Hexagonal Fe6MgAs from first principles

Fe6MgAs was built from Fe6InAs (P-6m2; itself made from Fe3Sn by substitution) by replacing In by Mg.

How was it computed?
PBE: plane-wave DFT (VASP), gave the structure
PET-OMat-S: machine-learned potential, relaxed for itself
r2SCAN: meta-GGA DFT (VASP), at the PBE geometry

Computing times, on virtual CPUs of a shared server
Method | k-points | One run
PBE (VASP) | 8×8×9 | 3.3 min on 2 CPUs
r2SCAN (VASP) | 8×8×9 | 2.5 min on 6 CPUs
PET-OMat-S | n/a | under 1 s on 1 CPU
One run is the wall time to compute the 8-atom cell from scratch, at fixed geometry with those k-points, plus any analysis of its bands, orbitals and charges, which differs between methods.

The density of states is a broadened average over interpolated bands, and can be 20% or more from the value at the Fermi level itself. Bulk Fe6MgAs was computed with parallel spins. At its relaxed geometry under PBE, the lower of two antiparallel starts ends about 25 meV per magnetic atom higher, and no other order was tried.

What does the calculation predict?
Formation energy (eV/atom): PBE gives 0.089, PET-OMat-S gives 0.087
Spin moment per atom (μB): PBE gives 1.73, r2SCAN gives 1.98
Volume per atom (Å³): PBE gives 12.67, PET-OMat-S gives 12.70
Bulk modulus (GPa): PET-OMat-S gives 103
Density of states at E_F (states/eV per atom): PBE gives 0.83, r2SCAN gives 0.42

It has no band gap in PBE, and the states at the Fermi level are mainly Fe d. LDA in the program GPAW has no result, as it didn't converge within the allowed steps.

What is known of its stability?
At 0 K, PET-OMat-S finds no imaginary vibration in a supercell of 64 atoms. In PBE it is unstable against its elements.

Where are the atoms?
The crystal is hexagonal (P-6m2). Its primitive cell in POSCAR format:
Fe6MgAs
1.0
5.2478 0 0
-2.6239 4.5448 0
0 0 4.2499
Fe As Mg
6 1 1
Direct
0.1587 0.3175 0
0.6825 0.8413 0
0.1587 0.8413 0
0.8443 0.6886 0.5
0.3114 0.1557 0.5
0.8443 0.1557 0.5
0.3333 0.6667 0.5
0.6667 0.3333 0